Triclinic La5YP2S4 from first principles

This crystal was derived from Y3PS2 (Immm) by rearranging the P and S atoms into a pattern of space group C2/m, then replacing 83.3% of the Y by La in an ordered pattern.

Method
r2SCAN: meta-GGA DFT (VASP), gave the structure
PBEsol: plane-wave DFT (VASP), relaxed for itself

Computing times, on virtual CPUs of a shared Intel Xeon server
Method | k-points | One run
r2SCAN (VASP) | 6×5×6 | 35 min on 16 CPUs
PBEsol (VASP) | 6×5×6 | 4.2 min on 16 CPUs
One run is the wall time to compute the 12-atom cell from scratch, at fixed geometry with those k-points, plus any analysis of its bands, orbitals and charges, which differs between methods.

The formation energy's elemental references include orthorhombic P and the S8 molecule. The density of states is a broadened average over interpolated bands, and can be 20% or more from the value at the Fermi level itself.

Properties
Method | Formation energy (eV/atom) | Volume per atom (Å³) | Density of states within 0.4 eV of E_F (states/eV per atom)
r2SCAN | −2.270 | 25.51 | 0.42
PBEsol | −2.045 | 24.49 | 0.43

It has no band gap in r2SCAN, and the states at the Fermi level are mainly La d and La f. N12 in the program VASP disagrees on the density of states within 0.4 eV of E_F, giving 0.59 states/eV per atom.

Stability
At 0 K, the machine-learned potential PET-MAD-S 1.6 finds no imaginary vibration at the zone centre. Its r2SCAN energy of mixing from Y3PS2 and La3PS2 in the C2/m structure is +9 meV/atom.

Structure
data_La5YP2S4
_symmetry_space_group_name_H-M 'P1'
_symmetry_Int_Tables_number 1
_cell_length_a 7.206
_cell_length_b 7.208
_cell_length_c 7.212
_cell_angle_alpha 80.39
_cell_angle_beta 70.52
_cell_angle_gamma 60.07
loop_
_atom_site_label
_atom_site_fract_x
_atom_site_fract_y
_atom_site_fract_z
P1 0.2483 0.992 0.2561
S1 0.7636 0.9884 0.7436
P2 0.9237 0.6661 0.2543
S2 0.4064 0.6659 0.7442
S3 0.5708 0.3426 0.259
S4 0.087 0.3452 0.7423
La1 0.0003 0.9995 0.0047
La2 0.5019 0.9956 0.4975
La3 0.838 0.3336 0.497
La4 0.3312 0.3294 0.0049
La5 0.6658 0.6686 0.0056
Y1 0.163 0.673 0.4906